Crystal record: Hg3Cd3STe5 (Pmmm)

This crystal was derived from Pb3Sn3STe5 (Pmmm; itself made from PbSnTe2 by substitution) by replacing Sn by Cd, then replacing Pb by Hg.

Method
We optimised the atoms and lattice with plane-wave PBE, keeping the symmetry. We then ran r2SCAN on the result. For comparison we relaxed it with the machine-learned potential MACE-MPA-0.

Computing times, on virtual CPUs of a shared Intel Xeon (Granite Rapids) server
Method | k-points | One run
PBE | 7×5×2 | 2.1 min on 1 CPU
r2SCAN | 7×5×2 | 4.5 min on 1 CPU
MACE-MPA-0 | n/a | under 1 s on 1 CPU
One run is the wall time to compute the 12-atom cell from scratch, at fixed geometry with those k-points, plus any analysis of its bands, orbitals and charges, which differs between methods.

A machine-learned potential finds that this structure, once disturbed, distorts and gains at least 84 meV per atom. The density of states is a broadened average over interpolated bands, and can be 20% or more from the value at the Fermi level itself. The formation energy's elemental references include the S8 molecule.

Structure
Orthorhombic, Pmmm (No. 47), with a = 4.203 Å, b = 6.133 Å, c = 12.845 Å
S 1g (0, 1/2, 1/2)
Cd 1f (1/2, 1/2, 0), 2t (1/2, 1/2, 0.3591)
Te 2r (0, 1/2, 0.1745), 1b (1/2, 0, 0), 2s (1/2, 0, 0.3410)
Hg 2q (0, 0, 0.1680), 1c (0, 0, 1/2)

Stability
At 0 K, MACE-MPA-0 finds it unstable, with imaginary vibration at the zone centre (down to 42i cm⁻¹).

Properties
Property | Method and value
Formation energy (eV/atom) | PBE gives −0.163, MACE-MPA-0 gives −0.182
Volume per atom (Å³) | PBE gives 27.59, MACE-MPA-0 gives 28.17
Density of states within 0.4 eV of E_F (states/eV per atom) | PBE gives 0.37, r2SCAN gives 0.32

It has no band gap in PBE, and the states at the Fermi level are mainly Te p.